Computed properties of MoPt2Cu (Pmmm)

The starting structure is a calculated one from the Alexandria database (agm003164826).

How was it computed?
We optimised the atoms and lattice with plane-wave r2SCAN in our DFT code, keeping the symmetry. For comparison we relaxed it with the hybrid HSE06 (our DFT code).

Computing times, on virtual CPUs of a shared AMD EPYC server
Method | k-points | One run
r2SCAN (our DFT code) | 15×11×8 | 71 s on 1 CPU
r2SCAN (VASP) | 15×11×8 | not given
mBEEF (VASP) | 15×11×8 | not given
r2SCAN+SOC (our DFT code) | 15×11×8 | 66 s on 2 CPUs
HISS (our DFT code) | 12×9×7 | 40 s on 4 CPUs
HSE06 (our DFT code) | 12×9×7 | 29 s on 6 CPUs
PBEsol+DMFT (w2dynamics) | 18×12×10 | not given
One run is the wall time to compute the 4-atom cell from scratch, at fixed geometry with those k-points, plus any analysis of its bands, orbitals and charges, which differs between methods. DMFT's k-points and times are for primitive cells, which can have fewer atoms, and one run covers its bands and all the iterations of its loop.

The plasma energy is the unscreened one, from the bands' slopes on the Fermi surface, which was sampled on a fine grid of its own, and not on the k-mesh. It is not the plasmon's energy, which is shifted by transitions between bands. Among metals that have been measured, Drude fits to optical data mostly come within 10% of such values for simple and noble metals. They are up to about 40% lower for transition metals and their compounds, and lower still for strongly correlated ones. The mean over directions is a root mean square. Spin-orbit coupling can matter with Pt: in tests on metals with 5d elements, it lowered the plasma energy by 5% typically and 17% at most. The product ρλ of resistivity and mean free path follows from the Fermi surface alone, which was sampled on a fine grid of its own, and not on the k-mesh. It assumes one mean free path λ for all electrons, and gives neither ρ nor λ by itself. The smaller it is, the less resistivity a thin film's or wire's surfaces add. As a guide to real films it is rough: among metals that have been measured, fits to resistivity against thickness match it for some, and are larger for most, at times tenfold. The mean over directions is a harmonic one. Spin-orbit coupling can matter with Pt: in tests on W and Pt, it raised ρλ by 10 to 25%. HSE06 tends to make a metal's bands too wide and its moments too large, so a GGA is often nearer to measurement.

Where are the atoms?
data_MoPt2Cu
_symmetry_space_group_name_H-M 'Pmmm'
_symmetry_Int_Tables_number 47
_cell_length_a 2.749
_cell_length_b 3.865
_cell_length_c 5.41
_cell_angle_alpha 90
_cell_angle_beta 90
_cell_angle_gamma 90
loop_
_atom_site_label
_atom_site_fract_x
_atom_site_fract_y
_atom_site_fract_z
Cu1 0 0 0.5
Mo1 0 0 0
Pt1 0.5 0.5 0.251

What does the calculation predict?
Property | Method and value
Formation energy (eV/atom) | r2SCAN gives −0.236, HSE06 gives −0.243
Volume per atom (Å³) | r2SCAN gives 14.37, HSE06 gives 14.27
Drude plasma energy (mean over directions), in eV | r2SCAN gives 6.02
Resistivity times mean free path, ρλ (mean over directions), in 10⁻¹⁶ Ω m² | r2SCAN gives 8.07

It has no band gap in r2SCAN, and the states at the Fermi level are mainly Mo d and Pt d. It has none in HISS or HSE06 either. Dynamical mean-field theory (PBEsol+DMFT in w2dynamics; U = 3.2 eV and J = 0.53 eV on Mo d) describes the paramagnet at 600 K. Such results depend on U and J. The paramagnet is a Fermi liquid. It has a mass enhancement of 1.1 and no large unscreened d moment.

What is known of its stability?
At 0 K, HSE06 finds no imaginary vibration at the zone centre, though the machine-learned potential PET-OMat-S finds it unstable, with imaginary vibration in a supercell of 64 atoms (down to 76i cm⁻¹).